Relaxed structures: AgCu2Sn

Films of AgCu2Sn with (11-20) faces were cut to different thicknesses. Each has the bulk's composition, and bare surfaces. The in-plane lattice was held at the bulk's, and all atoms relaxed.

AgCu2Sn (P-6m2), relaxed in r2SCAN (VASP):
{"group": "P-6m2", "cell": {"a": 4.118, "c": 4.841}, "sites": [["Ag", "1f", "2/3", "1/3", 0.5], ["Cu", "2g", 0, 0, 0.2505], ["Sn", "1c", "1/3", "2/3", 0]]}

AgCu2Sn (P-6m2), relaxed in LDA (CP2K):
{"group": "P-6m2", "cell": {"a": 4.047, "c": 4.776}, "sites": [["Ag", "1f", "2/3", "1/3", 0.5], ["Cu", "2g", 0, 0, 0.251], ["Sn", "1c", "1/3", "2/3", 0]]}

The (11-20) surface of AgCu2Sn (P-6m2), 4.1 Å film, relaxed in r2SCAN (VASP):
8
Lattice="4.8429 0 0 0 7.1318 0 0 0 15.0375" pbc="T T F"
Cu 1.204 3.59 6.357
Cu 3.639 3.59 6.357
Sn 0 1.281 6.735
Ag 2.421 5.802 6.83
Ag 2.421 2.237 8.207
Sn 0 4.847 8.302
Cu 1.204 0.024 8.681
Cu 3.639 0.024 8.681

The (11-20) surface of AgCu2Sn (P-6m2), 4.1 Å film, relaxed in PBEsol (Quantum ESPRESSO):
8
Lattice="4.7976 0 0 0 7.0647 0 0 0 15.0375" pbc="T T F"
Cu 1.194 3.557 6.317
Cu 3.604 3.557 6.317
Sn 0 1.251 6.755
Ag 2.399 5.764 6.851
Ag 2.399 2.232 8.187
Sn 0 4.783 8.283
Cu 1.194 0.025 8.72
Cu 3.604 0.025 8.72

The (11-20) surface of AgCu2Sn (P-6m2), 4.1 Å film, relaxed in LDA (CP2K):
8
Lattice="4.7763 0 0 0 7.009 0 0 0 15.0375" pbc="T T F"
Cu 1.185 3.535 6.348
Cu 3.592 3.535 6.348
Sn 0 1.238 6.731
Ag 2.388 5.71 6.871
Ag 2.388 2.205 8.166
Sn 0 4.742 8.307
Cu 1.185 0.031 8.689
Cu 3.592 0.031 8.689

The (11-20) surface of AgCu2Sn (P-6m2), 6.1 Å film, relaxed in r2SCAN (VASP):
12
Lattice="4.8429 0 0 0 7.1318 0 0 0 17.075" pbc="T T F"
Cu 1.216 3.564 6.521
Cu 3.627 3.564 6.521
Sn 0 1.241 6.589
Ag 2.421 5.852 6.654
Cu 1.219 0.032 8.537
Cu 3.624 0.032 8.537
Ag 2.421 2.341 8.537
Sn 0 4.813 8.537
Ag 2.421 5.852 10.421
Sn 0 1.241 10.486
Cu 1.216 3.564 10.554
Cu 3.627 3.564 10.554

The (11-20) surface of AgCu2Sn (P-6m2), 6.1 Å film, relaxed in PBEsol (Quantum ESPRESSO):
12
Lattice="4.7976 0 0 0 7.0647 0 0 0 17.075" pbc="T T F"
Cu 1.201 3.521 6.501
Cu 3.597 3.521 6.501
Sn 0 1.197 6.56
Ag 2.399 5.796 6.685
Cu 1.208 0.062 8.537
Cu 3.589 0.062 8.537
Ag 2.399 2.367 8.537
Sn 0 4.762 8.537
Ag 2.399 5.796 10.39
Sn 0 1.197 10.515
Cu 1.201 3.521 10.574
Cu 3.597 3.521 10.574

The (11-20) surface of AgCu2Sn (P-6m2), 6.1 Å film, relaxed in LDA (CP2K):
12
Lattice="4.7763 0 0 0 7.009 0 0 0 17.075" pbc="T T F"
Cu 1.193 3.487 6.528
Cu 3.584 3.487 6.528
Sn 0 1.179 6.563
Ag 2.388 5.737 6.732
Cu 1.2 0.083 8.537
Cu 3.576 0.083 8.537
Ag 2.388 2.357 8.537
Sn 0 4.743 8.537
Ag 2.388 5.737 10.343
Sn 0 1.179 10.512
Cu 1.193 3.487 10.547
Cu 3.584 3.487 10.547

The (11-20) surface of AgCu2Sn (P-6m2), 8.1 Å film, relaxed in r2SCAN (VASP):
16
Lattice="4.8429 0 0 0 7.1318 0 0 0 19.1125" pbc="T T F"
Ag 2.421 5.971 5.837
Sn 0 1.693 6.631
Cu 1.222 4.07 7.159
Cu 3.621 4.07 7.159
Cu 1.217 6.604 7.988
Cu 3.626 6.604 7.988
Ag 2.421 1.99 8.455
Sn 0 4.657 9.393
Sn 0 1.091 9.72
Ag 2.421 5.556 10.657
Cu 1.217 3.038 11.124
Cu 3.626 3.038 11.124
Cu 1.222 0.504 11.954
Cu 3.621 0.504 11.954
Sn 0 5.258 12.482
Ag 2.421 2.405 13.275

The (11-20) surface of AgCu2Sn (P-6m2), 8.1 Å film, relaxed in PBEsol (Quantum ESPRESSO):
16
Lattice="4.7976 0 0 0 7.0647 0 0 0 19.1125" pbc="T T F"
Ag 2.399 5.959 5.853
Sn 0 1.651 6.687
Cu 1.214 4.029 7.123
Cu 3.583 4.029 7.123
Cu 1.211 6.541 8.014
Cu 3.587 6.541 8.014
Ag 2.399 2.026 8.564
Sn 0 4.547 9.34
Sn 0 1.015 9.773
Ag 2.399 5.558 10.548
Cu 1.211 3.009 11.099
Cu 3.587 3.009 11.099
Cu 1.214 0.497 11.989
Cu 3.583 0.497 11.989
Sn 0 5.183 12.425
Ag 2.399 2.426 13.259

The (11-20) surface of AgCu2Sn (P-6m2), 8.1 Å film, relaxed in LDA (CP2K):
16
Lattice="4.7763 0 0 0 7.009 0 0 0 19.1125" pbc="T T F"
Ag 2.388 5.898 5.924
Sn 0 1.618 6.69
Cu 1.207 3.969 7.134
Cu 3.569 3.969 7.134
Cu 1.205 6.52 8.048
Cu 3.571 6.52 8.048
Ag 2.388 2.016 8.58
Sn 0 4.534 9.32
Sn 0 1.029 9.792
Ag 2.388 5.52 10.532
Cu 1.205 3.016 11.064
Cu 3.571 3.016 11.064
Cu 1.207 0.465 11.979
Cu 3.569 0.465 11.979
Sn 0 5.122 12.422
Ag 2.388 2.394 13.188
